Relaxed structures: Sn4Ge3

Films of Sn4Ge3 with (001) faces were cut to different thicknesses. Each has the bulk's composition, and bare surfaces. The in-plane lattice was held at the bulk's, and all atoms relaxed.

The (001) surface of Sn4Ge3 (C2/m), 6.2 Å film, relaxed in PBE (GPAW):
7
Lattice="4.3527 0 0 -2.1763 6.7658 0 0 0 17.1617" pbc="T T F"
Sn 0 3.687 6.688
Ge 2.176 1.512 6.85
Sn 2.176 6.491 7.43
Ge 2.176 3.735 8.581
Sn 2.176 0.978 9.731
Ge 2.176 5.957 10.311
Sn 0 3.782 10.473

The (001) surface of Sn4Ge3 (C2/m), 12.3 Å film, relaxed in PBE (GPAW):
14
Lattice="4.3527 0 0 -2.1763 6.7658 0 0 0 23.315" pbc="T T F"
Sn 0 3.385 6.66
Ge 2.176 1.288 6.841
Sn 2.176 6.155 7.343
Ge 2.176 3.409 8.642
Sn 2.176 0.699 9.698
Ge 2.176 5.711 10.274
Sn 0 3.559 10.747
Sn 0 0.879 12.568
Ge 0 5.492 13.041
Sn 2.176 3.739 13.617
Ge 2.176 1.029 14.673
Sn 0 5.049 15.972
Ge 2.176 3.15 16.474
Sn 0 1.053 16.655

The (001) surface of Sn4Ge3 (C2/m), 18.5 Å film, relaxed in PBE (GPAW):
21
Lattice="4.3527 0 0 -2.1763 6.7658 0 0 0 29.4683" pbc="T T F"
Sn 0 3.273 6.616
Ge 2.176 1.244 6.79
Sn 2.176 6.169 7.526
Ge 2.176 3.335 8.587
Sn 2.176 0.636 9.725
Ge 2.176 5.654 10.534
Sn 0 3.446 10.603
Sn 0 0.938 12.654
Ge 0 5.312 13.042
Sn 2.176 3.471 13.502
Ge 2.176 0.703 14.734
Sn 0 4.701 15.966
Ge 2.176 2.861 16.426
Sn 0 0.469 16.815
Ge 0 2.519 18.934
Sn 2.176 4.727 18.866
Sn 2.176 0.771 19.743
Ge 0 4.837 20.881
Sn 0 2.004 21.942
Ge 2.176 0.163 22.678
Sn 2.176 4.899 22.852
